Crystal record: Mg2PdAu6 (C2/m)

The starting structure is a calculated one from the Alexandria database (agm005645131).

The geometry is from r2SCAN (our DFT code, 500 eV cutoff) under symmetry constraints. Values from PBEsol (our DFT code) and the machine-learned potential PET-OMat-S follow a separate relaxation.

Computing times, on virtual CPUs of a shared AMD EPYC server
Method | k-points | One run
r2SCAN (our DFT code) | 8×8×5 | 1.8 min on 1 CPU
r2SCAN (VASP) | 8×8×5 | not given
PBEsol (our DFT code) | 8×8×5 | 82 s on 1 CPU
r2SCAN+SOC (our DFT code) | 8×8×5 | 94 s on 4 CPUs
HSE06 (our DFT code) | 8×8×5 | 75 s on 8 CPUs
PET-OMat-S | n/a | under 1 s on 1 CPU
One run is the wall time to compute the 9-atom cell from scratch, at fixed geometry with those k-points, plus any analysis of its bands, orbitals and charges, which differs between methods.

The density of states is a broadened average over interpolated bands, and can be 20% or more from the value at the Fermi level itself.

The crystal is monoclinic, C2/m (No. 12), with a = 12.557 Å, b = 3.933 Å, c = 6.554 Å, β = 108.7°. Its sites are Mg 4i (0.5567, 0, 0.316); Pd 2a (0, 0, 0); Au 4i (0.1035, 0, 0.663), 4i (0.2192, 0, 0.336), 4i (0.6649, 0, 0.002).

Property | Method and value
Formation energy (eV/atom) | r2SCAN gives −0.397, PBEsol gives −0.393, PET-OMat-S gives −0.406
Volume per atom (Å³) | r2SCAN gives 17.03, PBEsol gives 16.63, PET-OMat-S gives 17.45
Bulk modulus (GPa) | PBEsol gives 141, PET-OMat-S gives 115
Density of states at E_F (states/eV per atom) | r2SCAN gives 0.27, PBEsol gives 0.29
Shear modulus (GPa) | PBEsol gives 38, PET-OMat-S gives 30
Debye temperature from elasticity (K) | PBEsol gives 210, PET-OMat-S gives 187
Highest phonon at Γ (cm⁻¹) | PBEsol gives 275, PET-OMat-S gives 252

It has no band gap in r2SCAN. It has none in HSE06 either. The force field EAM disagrees on the highest TO phonon at Γ, giving 349 cm⁻¹.

At 0 K, PBEsol finds no imaginary vibration at the zone centre.